Relaxed structures: Rb2PdI6

In Rb2PdI6, one Rb atom in 8 was replaced by K, Cs or Ba. All runs used one cell of 36 atoms, in which the atoms and the lattice relaxed.

Rb2PdI6 (Fm-3m), relaxed in PBEsol (our DFT code):
{"group": "Fm-3m", "cell": {"a": 11.021}, "sites": [["I", "24e", 0, 0, 0.2434], ["Pd", "4a", 0, 0, 0], ["Rb", "8c", 0.25, 0.25, 0.25]]}

Rb2PdI6 (Fm-3m), relaxed in r2SCAN+rVV10 (our DFT code):
{"group": "Fm-3m", "cell": {"a": 11.097}, "sites": [["I", "24e", 0, 0, 0.2435], ["Pd", "4a", 0, 0, 0], ["Rb", "8c", 0.25, 0.25, 0.25]]}

Rb2PdI6 (Fm-3m), relaxed in r2SCANh (VASP):
{"group": "Fm-3m", "cell": {"a": 11.321}, "sites": [["I", "24e", 0, 0, 0.2375], ["Pd", "4a", 0, 0, 0], ["Rb", "8c", 0.25, 0.25, 0.25]]}

Rb2PdI6 (Fm-3m), relaxed in HSE06 (VASP):
{"group": "Fm-3m", "cell": {"a": 11.385}, "sites": [["I", "24e", 0, 0, 0.2355], ["Pd", "4a", 0, 0, 0], ["Rb", "8c", 0.25, 0.25, 0.25]]}

Rb2PdI6 (Fm-3m), relaxed in LDA (SIESTA):
{"group": "Fm-3m", "cell": {"a": 10.808}, "sites": [["I", "24e", 0, 0, 0.2479], ["Pd", "4a", 0, 0, 0], ["Rb", "8c", 0.25, 0.25, 0.25]]}

K substituting for Rb in Rb2PdI6 (Fm-3m), 1 in 8, relaxed in r2SCAN (our DFT code):
{"group": "P-43m", "cell": {"a": 11.323}, "sites": [["I", "12i", 0.0107, 0.2488, 0.7512], ["I", "12i", 0.2495, 0.2495, 0.5116], ["K", "1a", 0, 0, 0], ["Pd", "4e", 0.2495, 0.2495, 0.7505], ["Rb", "1b", 0.5, 0.5, 0.5], ["Rb", "3c", 0, 0.5, 0.5], ["Rb", "3d", 0, 0, 0.5]]}

K substituting for Rb in Rb2PdI6 (Fm-3m), 1 in 8, relaxed in PBEsol (our DFT code):
{"group": "P-43m", "cell": {"a": 11.011}, "sites": [["I", "12i", 0.0061, 0.2487, 0.7513], ["I", "12i", 0.2496, 0.2496, 0.5068], ["K", "1a", 0, 0, 0], ["Pd", "4e", 0.2496, 0.2496, 0.7504], ["Rb", "1b", 0.5, 0.5, 0.5], ["Rb", "3c", 0, 0.5, 0.5], ["Rb", "3d", 0, 0, 0.5]]}

K substituting for Rb in Rb2PdI6 (Fm-3m), 1 in 8, relaxed in r2SCAN+rVV10 (our DFT code):
{"group": "P-43m", "cell": {"a": 11.086}, "sites": [["I", "12i", 0.0061, 0.2488, 0.7512], ["I", "12i", 0.2496, 0.2496, 0.5066], ["K", "1a", 0, 0, 0], ["Pd", "4e", 0.2496, 0.2496, 0.7504], ["Rb", "1b", 0.5, 0.5, 0.5], ["Rb", "3c", 0, 0.5, 0.5], ["Rb", "3d", 0, 0, 0.5]]}

K substituting for Rb in Rb2PdI6 (Fm-3m), 1 in 8, relaxed in r2SCANh (VASP):
{"group": "P-43m", "cell": {"a": 11.311}, "sites": [["I", "12i", 0.0119, 0.2488, 0.7512], ["I", "12i", 0.2495, 0.2495, 0.5129], ["K", "1a", 0, 0, 0], ["Pd", "4e", 0.2494, 0.2494, 0.7506], ["Rb", "1b", 0.5, 0.5, 0.5], ["Rb", "3c", 0, 0.5, 0.5], ["Rb", "3d", 0, 0, 0.5]]}

K substituting for Rb in Rb2PdI6 (Fm-3m), 1 in 8, relaxed in HSE06 (VASP):
{"group": "P-43m", "cell": {"a": 11.37}, "sites": [["I", "12i", 0.0136, 0.2486, 0.7514], ["I", "12i", 0.2493, 0.2493, 0.5149], ["K", "1a", 0, 0, 0], ["Pd", "4e", 0.2493, 0.2493, 0.7507], ["Rb", "1b", 0.5, 0.5, 0.5], ["Rb", "3c", 0, 0.5, 0.5], ["Rb", "3d", 0, 0, 0.5]]}

K substituting for Rb in Rb2PdI6 (Fm-3m), 1 in 8, relaxed in LDA (SIESTA):
{"group": "P-43m", "cell": {"a": 10.8}, "sites": [["I", "12i", 0.0018, 0.2489, 0.7511], ["I", "12i", 0.2497, 0.2497, 0.5021], ["K", "1a", 0, 0, 0], ["Pd", "4e", 0.2498, 0.2498, 0.7502], ["Rb", "1b", 0.5, 0.5, 0.5], ["Rb", "3c", 0, 0.5, 0.5], ["Rb", "3d", 0, 0, 0.5]]}

Cs substituting for Rb in Rb2PdI6 (Fm-3m), 1 in 8, relaxed in r2SCAN (our DFT code):
{"group": "P-43m", "cell": {"a": 11.359}, "sites": [["Cs", "1a", 0, 0, 0], ["I", "12i", 0.0127, 0.2522, 0.7478], ["I", "12i", 0.251, 0.251, 0.5108], ["Pd", "4e", 0.2511, 0.2511, 0.7489], ["Rb", "1b", 0.5, 0.5, 0.5], ["Rb", "3c", 0, 0.5, 0.5], ["Rb", "3d", 0, 0, 0.5]]}

Cs substituting for Rb in Rb2PdI6 (Fm-3m), 1 in 8, relaxed in PBEsol (our DFT code):
{"group": "P-43m", "cell": {"a": 11.036}, "sites": [["Cs", "1a", 0, 0, 0], ["I", "12i", 0.0074, 0.2519, 0.7481], ["I", "12i", 0.2506, 0.2506, 0.5063], ["Pd", "4e", 0.2506, 0.2506, 0.7494], ["Rb", "1b", 0.5, 0.5, 0.5], ["Rb", "3c", 0, 0.5, 0.5], ["Rb", "3d", 0, 0, 0.5]]}

Cs substituting for Rb in Rb2PdI6 (Fm-3m), 1 in 8, relaxed in r2SCAN+rVV10 (our DFT code):
{"group": "P-43m", "cell": {"a": 11.113}, "sites": [["Cs", "1a", 0, 0, 0], ["I", "12i", 0.0074, 0.2522, 0.7478], ["I", "12i", 0.2508, 0.2508, 0.506], ["Pd", "4e", 0.2508, 0.2508, 0.7492], ["Rb", "1b", 0.5, 0.5, 0.5], ["Rb", "3c", 0, 0.5, 0.5], ["Rb", "3d", 0, 0, 0.5]]}

Cs substituting for Rb in Rb2PdI6 (Fm-3m), 1 in 8, relaxed in r2SCANh (VASP):
{"group": "P-43m", "cell": {"a": 11.338}, "sites": [["Cs", "1a", 0, 0, 0], ["I", "12i", 0.0136, 0.2521, 0.7479], ["I", "12i", 0.2509, 0.2509, 0.5118], ["Pd", "4e", 0.251, 0.251, 0.749], ["Rb", "1b", 0.5, 0.5, 0.5], ["Rb", "3c", 0, 0.5, 0.5], ["Rb", "3d", 0, 0, 0.5]]}

Cs substituting for Rb in Rb2PdI6 (Fm-3m), 1 in 8, relaxed in HSE06 (VASP):
{"group": "P-43m", "cell": {"a": 11.41}, "sites": [["Cs", "1a", 0, 0, 0], ["I", "12i", 0.016, 0.2521, 0.7479], ["I", "12i", 0.251, 0.251, 0.5139], ["Pd", "4e", 0.2511, 0.2511, 0.7489], ["Rb", "1b", 0.5, 0.5, 0.5], ["Rb", "3c", 0, 0.5, 0.5], ["Rb", "3d", 0, 0, 0.5]]}

Cs substituting for Rb in Rb2PdI6 (Fm-3m), 1 in 8, relaxed in LDA (SIESTA):
{"group": "P-43m", "cell": {"a": 10.821}, "sites": [["Cs", "1a", 0, 0, 0], ["I", "12i", 0.0026, 0.2519, 0.7481], ["I", "12i", 0.2505, 0.2505, 0.502], ["Pd", "4e", 0.2503, 0.2503, 0.7497], ["Rb", "1b", 0.5, 0.5, 0.5], ["Rb", "3c", 0, 0.5, 0.5], ["Rb", "3d", 0, 0, 0.5]]}

Ba substituting for Rb in Rb2PdI6 (Fm-3m), 1 in 8, relaxed in r2SCAN (our DFT code):
36
Lattice="0 0.0282 11.0386 11.5418 0 0 0 11.2176 0.0281" pbc="T T T"
Pd 0.032 0.033 0.031
Pd 5.732 5.576 0.068
I 2.745 0.105 0.186
I 3.024 5.563 0.23
I 0.065 8.527 0.193
I 5.633 2.882 0.478
I 11.496 0.222 2.755
Ba 2.606 2.811 2.765
Rb 8.651 2.811 2.765
I 11.496 5.401 2.776
I 5.871 5.95 2.757
Rb 2.948 8.42 2.779
Rb 8.749 8.42 2.779
I 5.871 10.891 2.802
I 5.633 2.74 5.053
I 3.024 0.06 5.301
I 2.745 5.518 5.345
I 0.065 8.313 5.366
Pd 5.732 0.047 5.463
Pd 0.032 5.59 5.5
I 8.439 0.089 5.586
I 0.041 2.861 5.615
I 8.863 5.613 5.595
I 5.76 8.565 5.854
I 5.62 0.381 8.164
I 0.128 5.736 8.221
Rb 2.777 2.826 8.285
Rb 8.658 2.826 8.285
Rb 2.853 8.434 8.299
Rb 8.798 8.434 8.299
I 5.62 5.271 8.406
I 0.128 11.133 8.377
I 5.76 8.303 10.743
I 8.863 0.038 10.975
I 0.041 2.79 10.955
I 8.439 5.562 10.983

Ba substituting for Rb in Rb2PdI6 (Fm-3m), 1 in 8, relaxed in PBEsol (our DFT code):
36
Lattice="0 0.0698 10.6564 11.3288 0 0 0 11.0695 0.0698" pbc="T T T"
Pd 0.036 0.029 0.032
Pd 5.623 5.501 0.088
I 2.712 0.125 0.231
I 2.949 5.503 0.301
I 0.1 8.407 0.259
I 5.49 2.838 0.471
I 11.246 5.314 2.639
I 11.246 0.256 2.721
Ba 2.485 2.785 2.68
Rb 8.468 2.785 2.68
I 5.821 5.84 2.748
Rb 3.001 8.32 2.715
Rb 8.586 8.32 2.715
I 5.821 10.799 2.682
I 5.49 2.732 4.89
I 2.949 0.067 5.06
I 2.712 5.445 5.13
I 0.1 8.232 5.171
Pd 5.623 0.069 5.272
Pd 0.036 5.541 5.329
I 8.298 0.126 5.44
I 0.023 2.844 5.47
I 8.685 5.585 5.457
I 5.676 8.462 5.67
I 5.463 0.357 7.945
Rb 2.74 2.82 8.009
Rb 8.382 2.82 8.009
I 0.164 5.714 8.017
Rb 2.817 8.355 8.044
Rb 8.691 8.355 8.044
I 5.463 5.282 8.073
I 0.164 10.995 8.07
I 5.676 8.247 10.417
I 0.023 2.795 10.547
I 8.298 5.513 10.577
I 8.685 11.124 10.63

Ba substituting for Rb in Rb2PdI6 (Fm-3m), 1 in 8, relaxed in r2SCAN+rVV10 (our DFT code):
36
Lattice="0 0.0263 10.8514 11.3927 0 0 0 11.0287 0.0262" pbc="T T T"
Pd 0.02 0.019 0.02
Pd 5.67 5.49 0.049
I 2.725 0.086 0.162
I 2.971 5.472 0.194
I 0.055 8.337 0.186
I 5.582 2.806 0.457
I 11.344 0.207 2.733
Ba 2.593 2.764 2.718
Rb 8.554 2.764 2.718
I 11.344 5.321 2.704
I 5.791 5.866 2.73
Rb 2.89 8.278 2.731
Rb 8.642 8.278 2.731
I 5.791 10.69 2.732
I 5.582 2.722 4.979
I 2.971 0.055 5.243
I 2.725 5.441 5.275
I 0.055 8.219 5.277
Pd 5.67 0.037 5.387
Pd 0.02 5.508 5.416
I 8.366 0.067 5.494
I 0.024 2.793 5.539
I 8.711 5.526 5.501
I 5.691 8.377 5.78
I 5.568 0.377 8.08
Rb 2.743 2.777 8.144
Rb 8.542 2.777 8.144
I 0.108 5.656 8.125
I 5.568 5.177 8.208
Rb 2.806 8.291 8.157
Rb 8.683 8.291 8.157
I 0.108 10.926 8.189
I 5.691 8.206 10.534
I 0.024 2.76 10.749
I 8.711 0.027 10.787
I 8.366 5.486 10.793

Ba substituting for Rb in Rb2PdI6 (Fm-3m), 1 in 8, relaxed in HSE06 (VASP):
36
Lattice="0 0.0085 11.1887 11.48 0 0 0 11.2382 0.0084" pbc="T T T"
Pd 0.046 0.048 0.04
I 8.85 0.038 0.029
I 8.377 5.555 0.038
I 2.725 0.109 0.098
I 0.072 2.762 0.076
I 3.006 5.538 0.138
Pd 5.691 5.572 0.073
I 0.055 8.573 0.055
I 5.61 2.909 0.464
I 5.716 5.907 2.738
I 0.079 0.099 2.752
Ba 2.671 2.812 2.798
Rb 8.643 2.812 2.798
I 0.079 5.524 2.844
Rb 2.838 8.431 2.802
Rb 8.646 8.431 2.802
I 5.716 10.954 2.867
I 5.61 2.714 5.132
I 3.006 0.086 5.458
Pd 5.691 0.051 5.523
I 0.072 2.861 5.52
I 2.725 5.514 5.498
I 0.055 8.289 5.549
I 8.377 0.068 5.558
Pd 0.046 5.575 5.556
I 8.85 5.585 5.567
I 5.7 8.621 5.867
I 5.675 0.364 8.195
I 0.047 5.59 8.268
Rb 2.782 2.816 8.392
Rb 8.679 2.816 8.392
Rb 2.802 8.435 8.397
Rb 8.686 8.435 8.397
I 0.047 0.041 8.517
I 5.675 5.268 8.59
I 5.7 8.249 10.926
